Relaxed structures: PbSn3Te3Se

In PbSn3Te3Se, every Pb atom was replaced by Ge, Sr or Hg. Each began in the structure of PbSn3Te3Se, and the atoms and the lattice relaxed within its symmetry.

PbSn3Te3Se (Amm2), relaxed in r2SCAN (our DFT code):
{"group": "Amm2", "cell": {"a": 4.458, "b": 12.665, "c": 9.095}, "sites": [["Pb", "2a", 0, 0, 0.0282], ["Se", "2b", 0.5, 0, 0.2438], ["Sn", "2a", 0, 0, 0.5067], ["Sn", "4e", 0.5, 0.2429, 0.257], ["Te", "2b", 0.5, 0, 0.7365], ["Te", "4d", 0, 0.2476, 0.4854]]}

PbSn3Te3Se (Amm2), relaxed in MS-PBEl (VASP):
{"group": "Amm2", "cell": {"a": 4.451, "b": 12.627, "c": 8.96}, "sites": [["Pb", "2a", 0, 0, 0.0223], ["Se", "2b", 0.5, 0, 0.25], ["Sn", "2a", 0, 0, 0.5013], ["Sn", "4e", 0.5, 0.2442, 0.2501], ["Te", "2b", 0.5, 0, 0.7417], ["Te", "4d", 0, 0.2477, 0.4923]]}

PbSn3Te3Se (Amm2), relaxed in HSE06 (our DFT code):
{"group": "Amm2", "cell": {"a": 4.447, "b": 12.641, "c": 9.068}, "sites": [["Pb", "2a", 0, 0, 0.0276], ["Se", "2b", 0.5, 0, 0.2442], ["Sn", "2a", 0, 0, 0.506], ["Sn", "4e", 0.5, 0.2432, 0.2567], ["Te", "2b", 0.5, 0, 0.7367], ["Te", "4d", 0, 0.2477, 0.486]]}

PbSn3Te3Se (Amm2), relaxed in HISS (our DFT code):
{"group": "Amm2", "cell": {"a": 4.424, "b": 12.624, "c": 9.136}, "sites": [["Pb", "2a", 0, 0, 0.03], ["Se", "2b", 0.5, 0, 0.2407], ["Sn", "2a", 0, 0, 0.5099], ["Sn", "4e", 0.5, 0.2426, 0.2599], ["Te", "2b", 0.5, 0, 0.7345], ["Te", "4d", 0, 0.2477, 0.4825]]}

GeSn3Te3Se (Amm2), relaxed in PBEsol (our DFT code):
{"group": "Amm2", "cell": {"a": 4.309, "b": 12.219, "c": 8.822}, "sites": [["Ge", "2a", 0, 0, 0.9848], ["Se", "2b", 0.5, 0, 0.2581], ["Sn", "2a", 0, 0, 0.4711], ["Sn", "4e", 0.5, 0.2423, 0.2487], ["Te", "2b", 0.5, 0, 0.7718], ["Te", "4d", 0, 0.2436, 0.0084]]}

GeSn3Te3Se (Amm2), relaxed in MS-PBEl (VASP):
{"group": "Amm2", "cell": {"a": 4.332, "b": 12.334, "c": 9.024}, "sites": [["Ge", "2a", 0, 0, 0.9757], ["Se", "2b", 0.5, 0, 0.2669], ["Sn", "2a", 0, 0, 0.4731], ["Sn", "4e", 0.5, 0.2414, 0.2468], ["Te", "2b", 0.5, 0, 0.7711], ["Te", "4d", 0, 0.243, 0.0098]]}

GeSn3Te3Se (Amm2), relaxed in HSE06 (our DFT code):
{"group": "Amm2", "cell": {"a": 4.321, "b": 12.367, "c": 9.108}, "sites": [["Ge", "2a", 0, 0, 0.9773], ["Se", "2b", 0.5, 0, 0.2691], ["Sn", "2a", 0, 0, 0.4694], ["Sn", "4e", 0.5, 0.2417, 0.2419], ["Te", "2b", 0.5, 0, 0.7762], ["Te", "4d", 0, 0.2434, 0.012]]}

GeSn3Te3Se (Amm2), relaxed in HISS (our DFT code):
{"group": "Amm2", "cell": {"a": 4.29, "b": 12.362, "c": 9.181}, "sites": [["Ge", "2a", 0, 0, 0.9759], ["Se", "2b", 0.5, 0, 0.2723], ["Sn", "2a", 0, 0, 0.4688], ["Sn", "4e", 0.5, 0.2417, 0.2384], ["Te", "2b", 0.5, 0, 0.7781], ["Te", "4d", 0, 0.2434, 0.014]]}

SrSn3Te3Se (Amm2), unstable to distortion according to a learned potential, relaxed in PBEsol (our DFT code):
{"group": "Amm2", "cell": {"a": 4.442, "b": 12.639, "c": 8.913}, "sites": [["Se", "2b", 0.5, 0, 0.2554], ["Sn", "2a", 0, 0, 0.4922], ["Sn", "4e", 0.5, 0.2454, 0.2477], ["Sr", "2a", 0, 0, 0.0185], ["Te", "2b", 0.5, 0, 0.7425], ["Te", "4d", 0, 0.246, 0.498]]}

SrSn3Te3Se (Amm2), unstable to distortion according to a learned potential, relaxed in MS-PBEl (VASP):
{"group": "Amm2", "cell": {"a": 4.498, "b": 12.83, "c": 9.042}, "sites": [["Se", "2b", 0.5, 0, 0.2563], ["Sn", "2a", 0, 0, 0.4933], ["Sn", "4e", 0.5, 0.2455, 0.2455], ["Sr", "2a", 0, 0, 0.0191], ["Te", "2b", 0.5, 0, 0.7408], ["Te", "4d", 0, 0.245, 0.4998]]}

SrSn3Te3Se (Amm2), unstable to distortion according to a learned potential, relaxed in HSE06 (our DFT code):
{"group": "Amm2", "cell": {"a": 4.489, "b": 12.794, "c": 9.048}, "sites": [["Se", "2b", 0.5, 0, 0.2542], ["Sn", "2a", 0, 0, 0.494], ["Sn", "4e", 0.5, 0.2457, 0.2394], ["Sr", "2a", 0, 0, 0.0187], ["Te", "2b", 0.5, 0, 0.7422], ["Te", "4d", 0, 0.2461, 0.5061]]}

SrSn3Te3Se (Amm2), unstable to distortion according to a learned potential, relaxed in HISS (our DFT code):
{"group": "Amm2", "cell": {"a": 4.477, "b": 12.789, "c": 9.065}, "sites": [["Se", "2b", 0.5, 0, 0.2532], ["Sn", "2a", 0, 0, 0.4941], ["Sn", "4e", 0.5, 0.2458, 0.2365], ["Sr", "2a", 0, 0, 0.0184], ["Te", "2b", 0.5, 0, 0.7413], ["Te", "4d", 0, 0.2461, 0.5101]]}

HgSn3Te3Se (Amm2), relaxed in PBEsol (our DFT code) (doubtful: two programs disagree under PBEsol):
{"group": "Amm2", "cell": {"a": 4.427, "b": 11.909, "c": 8.959}, "sites": [["Hg", "2a", 0, 0, 0.9513], ["Se", "2b", 0.5, 0, 0.2728], ["Sn", "2a", 0, 0, 0.4762], ["Sn", "4e", 0.5, 0.2411, 0.2593], ["Te", "2b", 0.5, 0, 0.7373], ["Te", "4d", 0, 0.2372, 0.0219]]}

HgSn3Te3Se (Amm2), relaxed in MS-PBEl (VASP):
{"group": "Amm2", "cell": {"a": 4.453, "b": 11.952, "c": 9.339}, "sites": [["Hg", "2a", 0, 0, 0.9304], ["Se", "2b", 0.5, 0, 0.2905], ["Sn", "2a", 0, 0, 0.4822], ["Sn", "4e", 0.5, 0.2388, 0.2549], ["Te", "2b", 0.5, 0, 0.7345], ["Te", "4d", 0, 0.2316, 0.0263]]}

HgSn3Te3Se (Amm2), relaxed in HSE06 (our DFT code):
{"group": "Amm2", "cell": {"a": 4.447, "b": 11.97, "c": 9.496}, "sites": [["Hg", "2a", 0, 0, 0.9286], ["Se", "2b", 0.5, 0, 0.2956], ["Sn", "2a", 0, 0, 0.4807], ["Sn", "4e", 0.5, 0.2378, 0.2478], ["Te", "2b", 0.5, 0, 0.7377], ["Te", "4d", 0, 0.2291, 0.0308]]}

HgSn3Te3Se (Amm2), relaxed in HISS (our DFT code):
{"group": "Amm2", "cell": {"a": 4.424, "b": 11.936, "c": 9.567}, "sites": [["Hg", "2a", 0, 0, 0.9267], ["Se", "2b", 0.5, 0, 0.2983], ["Sn", "2a", 0, 0, 0.4806], ["Sn", "4e", 0.5, 0.2372, 0.2445], ["Te", "2b", 0.5, 0, 0.74], ["Te", "4d", 0, 0.2269, 0.0327]]}

HgSn3Te3Se (Amm2), held on the lattice of PbSn3Te3Se, relaxed in r2SCAN (our DFT code):
{"group": "Amm2", "cell": {"a": 4.454, "b": 12.668, "c": 9.142}, "sites": [["Hg", "2a", 0, 0, 0.9448], ["Se", "2b", 0.5, 0, 0.2788], ["Sn", "2a", 0, 0, 0.4744], ["Sn", "4e", 0.5, 0.2403, 0.25], ["Te", "2b", 0.5, 0, 0.7498], ["Te", "4d", 0, 0.2383, 0.0261]]}

HgSn3Te3Se (Amm2), held on the lattice of PbSn3Te3Se, relaxed in PBEsol (our DFT code):
{"group": "Amm2", "cell": {"a": 4.406, "b": 12.509, "c": 8.831}, "sites": [["Hg", "2a", 0, 0, 0.9706], ["Se", "2b", 0.5, 0, 0.2626], ["Sn", "2a", 0, 0, 0.4767], ["Sn", "4e", 0.5, 0.2423, 0.2551], ["Te", "2b", 0.5, 0, 0.75], ["Te", "4d", 0, 0.2437, 0.0149]]}

HgSn3Te3Se (Amm2), held on the lattice of PbSn3Te3Se, relaxed in MS-PBEl (VASP):
{"group": "Amm2", "cell": {"a": 4.44, "b": 12.634, "c": 9.013}, "sites": [["Hg", "2a", 0, 0, 0.9452], ["Se", "2b", 0.5, 0, 0.2781], ["Sn", "2a", 0, 0, 0.4801], ["Sn", "4e", 0.5, 0.2404, 0.2545], ["Te", "2b", 0.5, 0, 0.7471], ["Te", "4d", 0, 0.2399, 0.0203]]}

HgSn3Te3Se (Amm2), held on the lattice of PbSn3Te3Se, relaxed in HSE06 (our DFT code):
{"group": "Amm2", "cell": {"a": 4.445, "b": 12.646, "c": 9.105}, "sites": [["Hg", "2a", 0, 0, 0.9402], ["Se", "2b", 0.5, 0, 0.2804], ["Sn", "2a", 0, 0, 0.4739], ["Sn", "4e", 0.5, 0.2397, 0.2508], ["Te", "2b", 0.5, 0, 0.7497], ["Te", "4d", 0, 0.2362, 0.0271]]}

HgSn3Te3Se (Amm2), held on the lattice of PbSn3Te3Se, relaxed in HISS (our DFT code):
{"group": "Amm2", "cell": {"a": 4.422, "b": 12.626, "c": 9.161}, "sites": [["Hg", "2a", 0, 0, 0.9379], ["Se", "2b", 0.5, 0, 0.2831], ["Sn", "2a", 0, 0, 0.4729], ["Sn", "4e", 0.5, 0.2394, 0.2477], ["Te", "2b", 0.5, 0, 0.7517], ["Te", "4d", 0, 0.2336, 0.0295]]}
